LaY2Lu3O9 (Cm)

The starting structure is that of Y2O3 (C2/m), with 1/2 of the Y replaced by Lu and 1/6 of the Y replaced by La in one ordered arrangement.

Structure relaxed by HSE06 in the program VASP. Also run on that structure: mBJ (VASP). Relaxed separately: r2SCAN (VASP) and the machine-learned potential MACE-MPA-0.

Computing times, on virtual CPUs of a shared AMD EPYC server
Method | k-points | One run
HSE06 (VASP) | 4×4×2 | 56 min on 16 CPUs
r2SCAN (VASP) | 7×7×3 | 4.5 min on 12 CPUs
mBJ (VASP) | 7×7×3 | 15 min on 4 CPUs
PBE0 (VASP) | 4×4×2 | 36 min on 16 CPUs
MACE-MPA-0 | n/a | under 1 s on 1 CPU
One run is the wall time to compute the 15-atom cell from scratch, at fixed geometry with those k-points, plus any analysis of its bands, orbitals and charges, which differs between methods. Semilocal runs correct the energies, forces and stresses of HSE06 (VASP) for a coarse k-mesh, and a single run's time leaves them out.

The HSE06 k-mesh is coarse, which can put its gap about 0.1 eV off.

data_LaY2Lu3O9
_symmetry_space_group_name_H-M 'Cm'
_symmetry_Int_Tables_number 8
_cell_length_a 13.97
_cell_length_b 3.487
_cell_length_c 8.631
_cell_angle_alpha 90
_cell_angle_beta 99.37
_cell_angle_gamma 90
loop_
_atom_site_label
_atom_site_fract_x
_atom_site_fract_y
_atom_site_fract_z
O1 0.1274 0 0.2903
O2 0.8324 0 0.0273
O3 0.7888 0 0.386
O4 0.4614 0 0.3294
O5 0.5176 0 0.6328
O6 0.5117 0 0.0109
O7 0.1852 0 0.9838
O8 0.1926 0 0.6405
O9 0.8662 0 0.7137
Y1 0.6338 0 0.485
Y2 0.6971 0 0.1428
La1 0.0409 0 0.8079
Lu1 0.3641 0 0.5068
Lu2 0.3095 0 0.8613
Lu3 0.9714 0 0.1817

La has 7 O at 2.30 to 2.75 Å; Y has 7 O at 2.21 to 2.65 Å.

Property | HSE06 | r2SCAN | MACE-MPA-0 | mBJ
Band gap (eV) | 5.43 | 4.24 | n/a | 4.93
Formation energy (eV/atom) | −3.650 | −3.816 | −3.684 | n/a
Volume per atom (Å³) | 13.83 | 13.81 | 13.93 | n/a
Bulk modulus (GPa) | n/a | n/a | 141 | n/a
Harmonic-mean electron mass (m_e) | n/a | 1.090 | n/a | 2.086

In HSE06 the gap is indirect.

At 0 K, MACE-MPA-0 finds no imaginary vibration in a supercell of 60 atoms.